Relaxed structures: Ge7Si3

In Ge7Si3, one Ge atom in 21 (site 3 of 4) was replaced by Ga, In or Sb. All runs used one cell of 30 atoms, in which the atoms and the lattice relaxed.

Ge7Si3 (I-4m2), relaxed in r2SCAN:
{"group": "I-4m2", "cell": {"a": 3.957, "c": 27.984}, "sites": [["Ge", "2d", 0, 0.5, 0.75], ["Ge", "4e", 0, 0, 0.1989], ["Ge", "4f", 0, 0.5, 0.1475], ["Ge", "4f", 0, 0.5, 0.5492], ["Si", "2a", 0, 0, 0], ["Si", "4e", 0, 0, 0.4015]]}

Ge7Si3 (I-4m2), relaxed in PBEsol:
{"group": "I-4m2", "cell": {"a": 3.954, "c": 27.966}, "sites": [["Ge", "2d", 0, 0.5, 0.75], ["Ge", "4e", 0, 0, 0.1988], ["Ge", "4f", 0, 0.5, 0.1474], ["Ge", "4f", 0, 0.5, 0.5492], ["Si", "2a", 0, 0, 0], ["Si", "4e", 0, 0, 0.4016]]}

Ge7Si3 (started in I-4m2), relaxed in HSE06:
{"group": "F222", "cell": {"a": 5.603, "b": 5.604, "c": 28.023}, "sites": [["Ge", "4c", 0.25, 0.25, 0.25], ["Ge", "8g", 0, 0, 0.1988], ["Ge", "8h", 0.25, 0.25, 0.0492], ["Ge", "8h", 0.25, 0.25, 0.6475], ["Si", "4a", 0, 0, 0], ["Si", "8g", 0, 0, 0.4016]]}

Ga substituting for Ge (site 3 of 4) in Ge7Si3 (I-4m2), 1 in 21, relaxed in r2SCAN:
30
Lattice="3.9537 3.9514 0 3.9354 -7.8845 0 -1.9768 -1.9757 -14.0742" pbc="T T T"
Ge 3.938 -5.912 -12.693
Ge 0.001 -1.977 -12.691
Ge 3.941 -1.963 -12.691
Si -0.006 -3.945 -11.303
Si 3.937 -3.938 -11.306
Si 0.004 -0.002 -11.306
Ge 1.962 -7.888 -9.937
Ge 1.964 -3.947 -9.925
Ge 1.977 0.008 -9.925
Ge 1.954 -5.927 -8.471
Ge 5.922 -5.897 -8.471
Ge 1.971 -1.97 -8.479
Ge 3.938 -5.912 -7.033
Ge 0.005 -1.992 -7.035
Ge 3.937 -1.947 -7.035
Ge 3.931 -3.929 -5.596
Ge 0.01 -0.01 -5.596
Ga 3.948 0.006 -5.59
Ge 5.915 -3.936 -4.155
Ge 1.953 -3.935 -4.148
Ge 1.989 -0.004 -4.148
Si 5.901 -5.918 -2.775
Si 1.971 -1.97 -2.768
Si 5.929 -1.954 -2.775
Ge 3.938 -5.912 -1.376
Ge 3.949 -1.962 -1.386
Ge 3.947 1.974 -1.386
Si 3.939 -3.935 0
Si 0.002 -0.004 0
Si 3.948 0.006 -0.001

Ga substituting for Ge (site 3 of 4) in Ge7Si3 (I-4m2), 1 in 21, relaxed in PBEsol:
30
Lattice="3.9498 3.9483 0 3.9314 -7.8782 0 -1.9749 -1.9742 -14.0685" pbc="T T T"
Ge 3.934 -5.907 -12.689
Ge 0.001 -1.976 -12.687
Ge 3.936 -1.96 -12.687
Si -0.006 -3.942 -11.3
Si 3.933 -3.934 -11.305
Si 0.005 -0.002 -11.305
Ge 1.96 -7.881 -9.938
Ge 1.963 -3.945 -9.923
Ge 1.975 0.009 -9.923
Ge 1.952 -5.923 -8.469
Ge 5.917 -5.891 -8.469
Ge 1.969 -1.968 -8.477
Ge 3.934 -5.907 -7.029
Ge 0.005 -1.993 -7.029
Ge 3.933 -1.943 -7.029
Ge 3.927 -3.925 -5.592
Ge 0.011 -0.011 -5.592
Ga 3.944 0.006 -5.585
Ge 5.909 -3.933 -4.151
Ge 1.949 -3.932 -4.144
Ge 1.989 -0.004 -4.144
Si 5.895 -5.913 -2.772
Si 1.969 -1.968 -2.764
Si 5.924 -1.953 -2.772
Ge 3.934 -5.907 -1.373
Ge 3.945 -1.96 -1.386
Ge 3.942 1.973 -1.386
Si 3.935 -3.931 0
Si 0.003 -0.005 0
Si 3.944 0.006 -0.002

Ga substituting for Ge (site 3 of 4) in Ge7Si3 (I-4m2), 1 in 21, relaxed in HSE06:
30
Lattice="3.9619 3.9569 0 3.9449 -7.8968 0 -1.981 -1.9784 -14.0965" pbc="T T T"
Ge 3.948 -5.921 -12.715
Ge 0.001 -1.98 -12.713
Ge 3.95 -1.966 -12.713
Si -0.006 -3.951 -11.324
Si 3.946 -3.944 -11.328
Si 0.004 -0.002 -11.328
Ge 1.967 -7.9 -9.959
Ge 1.969 -3.954 -9.945
Ge 1.981 0.008 -9.945
Ge 1.96 -5.936 -8.487
Ge 5.935 -5.906 -8.487
Ge 1.975 -1.973 -8.495
Ge 0.004 -1.991 -7.051
Ge 3.946 -1.954 -7.051
Ge 3.948 -5.921 -7.046
Ge 3.941 -3.936 -5.601
Ge 0.009 -0.01 -5.601
Ga 3.956 0.006 -5.594
Ge 5.929 -3.943 -4.158
Ge 1.961 -3.942 -4.149
Ge 1.99 -0.004 -4.149
Si 5.914 -5.927 -2.775
Si 1.975 -1.973 -2.767
Si 5.943 -1.959 -2.775
Ge 3.948 -5.921 -1.375
Ge 3.958 -1.965 -1.387
Ge 3.954 1.976 -1.387
Si 3.948 -3.941 0
Si 0.003 -0.005 0
Si 3.956 0.006 -0.001

In substituting for Ge (site 3 of 4) in Ge7Si3 (I-4m2), 1 in 21, relaxed in r2SCAN:
30
Lattice="3.9709 3.9711 0 3.9515 -7.9228 0 -1.9854 -1.9855 -14.1612" pbc="T T T"
Si 1.966 -5.934 -14.147
Si 1.979 -1.979 -14.148
Si 1.992 1.976 -14.147
Ge 3.955 -5.94 -12.771
Ge 0.006 -1.992 -12.768
Ge 3.952 -1.966 -12.768
Si -0.006 -3.965 -11.386
Si 3.948 -3.953 -11.39
Si 0.01 -0.005 -11.39
Ge 1.969 -7.926 -10.035
Ge 1.963 -3.979 -10.009
Ge 1.995 0.021 -10.009
Ge 1.98 -5.973 -8.553
Ge 5.929 -5.908 -8.553
Ge 1.979 -1.979 -8.592
Ge 3.95 -2.053 -7.167
Ge 0.008 -1.906 -7.167
Ge 3.955 -5.94 -7.076
Ge 3.95 -7.921 -5.632
Ge 3.96 -3.96 -5.632
In 3.964 0.006 -5.627
Ge 5.94 -3.955 -4.177
Ge 2.056 -3.951 -4.085
Ge 1.902 -0.007 -4.085
Si 5.91 -5.932 -2.763
Si 5.971 -1.977 -2.763
Si 1.979 -1.979 -2.728
Ge 3.977 -1.961 -1.371
Ge 3.952 1.974 -1.371
Ge 3.955 -5.94 -1.347

In substituting for Ge (site 3 of 4) in Ge7Si3 (I-4m2), 1 in 21, relaxed in PBEsol:
30
Lattice="3.9678 3.9674 0 3.946 -7.9129 0 -1.9839 -1.9837 -14.1527" pbc="T T T"
Si 1.962 -5.926 -14.139
Si 1.977 -1.976 -14.141
Si 1.992 1.973 -14.139
Ge 3.95 -5.933 -12.765
Ge 0.007 -1.991 -12.762
Ge 3.947 -1.962 -12.762
Si -0.007 -3.96 -11.38
Si 3.943 -3.947 -11.386
Si 0.011 -0.006 -11.386
Ge 1.966 -7.917 -10.033
Ge 1.961 -3.976 -10.005
Ge 1.992 0.023 -10.005
Ge 1.977 -1.976 -8.589
Ge 1.979 -5.967 -8.548
Ge 5.921 -5.899 -8.548
Ge 3.945 -2.045 -7.161
Ge 0.008 -1.908 -7.161
Ge 3.95 -5.933 -7.069
Ge 3.954 -3.952 -5.626
Ge 0 -0.001 -5.626
In 3.961 0.007 -5.619
Ge 5.934 -3.949 -4.174
Ge 2.05 -3.946 -4.081
Ge 1.903 -0.007 -4.081
Si 5.902 -5.922 -2.761
Si 5.965 -1.976 -2.761
Si 1.977 -1.976 -2.723
Ge 3.974 -1.959 -1.371
Ge 3.947 1.973 -1.371
Ge 3.95 -5.933 -1.345

In substituting for Ge (site 3 of 4) in Ge7Si3 (I-4m2), 1 in 21, relaxed in HSE06:
30
Lattice="3.9777 3.9764 0 3.9576 -7.9327 0 -1.9889 -1.9882 -14.1798" pbc="T T T"
Si 1.969 -5.941 -14.166
Si 1.982 -1.982 -14.166
Si 1.995 1.978 -14.166
Ge 3.961 -5.948 -12.789
Ge 0.005 -1.994 -12.787
Ge 3.959 -1.969 -12.787
Si -0.007 -3.97 -11.403
Si 3.955 -3.958 -11.407
Si 0.01 -0.005 -11.407
Ge 1.972 -7.936 -10.051
Ge 1.967 -3.984 -10.025
Ge 1.997 0.021 -10.025
Ge 1.984 -5.98 -8.565
Ge 5.938 -5.916 -8.565
Ge 1.982 -1.982 -8.604
Ge 3.957 -2.054 -7.177
Ge 0.008 -1.909 -7.177
Ge 3.961 -5.948 -7.087
Ge 3.956 -7.932 -5.636
Ge 3.966 -3.964 -5.636
In 3.971 0.007 -5.632
Ge 5.95 -3.96 -4.18
Ge 2.058 -3.956 -4.089
Ge 1.906 -0.007 -4.089
Si 5.919 -5.939 -2.764
Si 5.981 -1.98 -2.764
Si 1.982 -1.982 -2.728
Ge 3.983 -1.964 -1.372
Ge 3.959 1.977 -1.372
Ge 3.961 -5.948 -1.348

Sb substituting for Ge (site 3 of 4) in Ge7Si3 (I-4m2), 1 in 21, relaxed in r2SCAN:
30
Lattice="3.9747 3.9746 0 3.9782 -7.9527 0 -1.9873 -1.9873 -14.0843" pbc="T T T"
Si 1.987 -5.961 -14.067
Si 1.989 -1.988 -14.065
Si 1.99 1.984 -14.067
Ge 3.978 -5.965 -12.699
Ge 0.003 -1.99 -12.7
Ge 3.974 -1.987 -12.7
Si 0.001 -3.976 -11.336
Si 3.974 -3.974 -11.333
Si 0.003 -0.003 -11.333
Ge 1.99 -7.952 -9.972
Ge 1.983 -3.988 -9.969
Ge 1.994 0.011 -9.969
Ge 1.989 -1.988 -8.555
Ge 2.021 -5.973 -8.525
Ge 5.935 -5.957 -8.525
Ge 3.98 -2.121 -7.153
Ge -0.003 -1.856 -7.153
Ge 3.978 -5.965 -7.05
Ge 3.953 -7.928 -5.596
Ge 4.003 -4.002 -5.596
Sb 3.976 -0.001 -5.604
Ge 5.965 -3.978 -4.133
Ge 2.115 -3.979 -4.039
Ge 1.862 0.002 -4.039
Si 5.957 -5.939 -2.728
Si 1.989 -1.988 -2.701
Si 5.973 -2.016 -2.728
Ge 3.987 -1.983 -1.354
Ge 3.965 1.981 -1.354
Ge 3.978 -5.965 -1.349

Sb substituting for Ge (site 3 of 4) in Ge7Si3 (I-4m2), 1 in 21, relaxed in PBEsol:
30
Lattice="3.9797 3.9804 0 3.9659 -7.9471 0 -1.9899 -1.9902 -14.0649" pbc="T T T"
Si 1.978 -5.958 -14.048
Si 1.985 -1.986 -14.046
Si 1.993 1.987 -14.048
Ge 3.968 -5.959 -12.683
Ge 0 -1.99 -12.684
Ge 3.97 -1.981 -12.684
Si -0.005 -3.976 -11.324
Si 3.968 -3.968 -11.321
Si 0.003 -0.003 -11.321
Ge 1.978 -7.949 -9.962
Ge 1.977 -3.985 -9.96
Ge 1.994 0.014 -9.96
Ge 2.014 -5.97 -8.517
Ge 5.923 -5.949 -8.517
Ge 1.985 -1.986 -8.548
Ge 3.976 -2.116 -7.143
Ge -0.006 -1.855 -7.143
Ge 3.968 -5.959 -7.039
Ge 3.941 -7.922 -5.585
Ge 3.996 -3.996 -5.585
Sb 3.975 0.005 -5.593
Ge 5.958 -3.969 -4.124
Ge 2.11 -3.976 -4.029
Ge 1.861 0.005 -4.029
Si 5.948 -5.929 -2.721
Si 1.985 -1.986 -2.692
Si 5.968 -2.009 -2.721
Ge 3.968 -5.959 -1.346
Ge 3.983 -1.978 -1.349
Ge 3.967 1.987 -1.349

Sb substituting for Ge (site 3 of 4) in Ge7Si3 (I-4m2), 1 in 21, relaxed in HSE06:
30
Lattice="3.9898 3.9757 0 3.9905 -7.9522 0 -1.9949 -1.9879 -14.0908" pbc="T T T"
Si 1.993 -5.961 -14.074
Si 1.995 -1.988 -14.071
Si 1.998 1.985 -14.074
Ge 3.99 -5.964 -12.71
Ge 0.002 -1.991 -12.711
Ge 3.988 -1.986 -12.711
Si 0 -3.976 -11.342
Si 3.988 -3.973 -11.34
Si 0.002 -0.003 -11.34
Ge 1.995 -7.952 -9.979
Ge 1.99 -3.987 -9.978
Ge 2.001 0.011 -9.978
Ge 1.995 -1.988 -8.556
Ge 2.026 -5.971 -8.528
Ge 5.954 -5.957 -8.528
Ge 3.994 -2.113 -7.152
Ge -0.004 -1.863 -7.152
Ge 3.99 -5.964 -7.053
Ge 3.965 -7.929 -5.594
Ge 4.016 -3.999 -5.594
Sb 3.99 0 -5.598
Ge 5.985 -3.976 -4.134
Ge 2.118 -3.979 -4.043
Ge 1.872 0.003 -4.043
Si 5.977 -5.938 -2.725
Si 1.995 -1.988 -2.699
Si 5.993 -2.014 -2.725
Ge 3.99 -5.964 -1.352
Ge 4 -1.982 -1.356
Ge 3.98 1.982 -1.356
